BaCaZn2Cd2 (P-3m1)

This crystal was built from BaCaZn2Sn2 (P-3m1) by replacing Sn by Cd.

The DFT code relaxed the cell in r2SCAN, with the DFT code's soft PAW datasets, plane waves to 500 eV, Gaussian smearing of 0.1 eV. A copy was also relaxed with the hybrid HSE06, PBEsol and the machine-learned potential PET-OMat-S.

Computing times, on virtual CPUs of a shared Intel Xeon server
Method | k-points | One run
r2SCAN | 9×9×4 | 57 s on 1 CPU
PBEsol | 9×9×4 | 52 s on 1 CPU
r2SCAN+SOC | 9×9×4 | 2.6 min on 1 CPU
HSE06 | 7×7×3 | 51 s on 4 CPUs
PET-OMat-S | n/a | under 1 s on 1 CPU
One run is the wall time to compute the 6-atom cell from scratch, at fixed geometry with those k-points, plus any analysis of its bands, orbitals and charges, which differs between methods.

HSE06 tends to make a metal's bands too wide and its moments too large, so a GGA is often nearer to measurement. The density of states is a broadened average over interpolated bands, and can be 20% or more from the value at the Fermi level itself.

The crystal is trigonal (P-3m1). Its primitive cell in JSON:
{"lattice_angstrom": [[4.809, 0.0, 0.0], [-2.4045, 4.1647, 0.0], [0.0, 0.0, 8.1774]], "species": ["Ca", "Zn", "Zn", "Cd", "Cd", "Ba"], "fractional": [[0.0, 0.0, 0.5], [0.3333, 0.6667, 0.3055], [0.6667, 0.3333, 0.6945], [0.3333, 0.6667, 0.697], [0.6667, 0.3333, 0.303], [0.0, 0.0, 0.0]]}

At 0 K, r2SCAN finds no imaginary vibration at the zone centre.

Property | r2SCAN | HSE06 | PBEsol | PET-OMat-S
Formation energy (eV/atom) | −0.303 | −0.277 | −0.260 | −0.291
Volume per atom (Å³) | 27.30 | 28.21 | 26.16 | 28.05
Bulk modulus (GPa) | n/a | 31 | 37 | 31
Density of states at E_F (states/eV per atom) | 0.79 | 0.68 | 0.87 | n/a
Shear modulus (GPa) | n/a | n/a | 8 | 12
Highest phonon at Γ (cm⁻¹) | 179 | 171 | 181 | 155

It has no band gap in r2SCAN. It has none in HSE06 either.